Relaxed structures: ZrPtSn

In ZrPtSn, every Pt atom was replaced by Ni or Pd. Each began in the structure of ZrPtSn, and the atoms and the lattice relaxed within its symmetry.

ZrPtSn (F-43m), relaxed in PBEsol (VASP):
{"group": "F-43m", "cell": {"a": 6.336}, "sites": [["Pt", "4d", 0.25, 0.25, 0.75], ["Sn", "4a", 0, 0, 0], ["Zr", "4b", 0, 0, 0.5]]}

ZrNiSn (F-43m), held on the lattice of ZrPtSn, spin-polarized, relaxed in PBEsol (VASP):
{"group": "F-43m", "cell": {"a": 6.336}, "sites": [["Ni", "4d", 0.25, 0.25, 0.75], ["Sn", "4a", 0, 0, 0], ["Zr", "4b", 0, 0, 0.5]]}
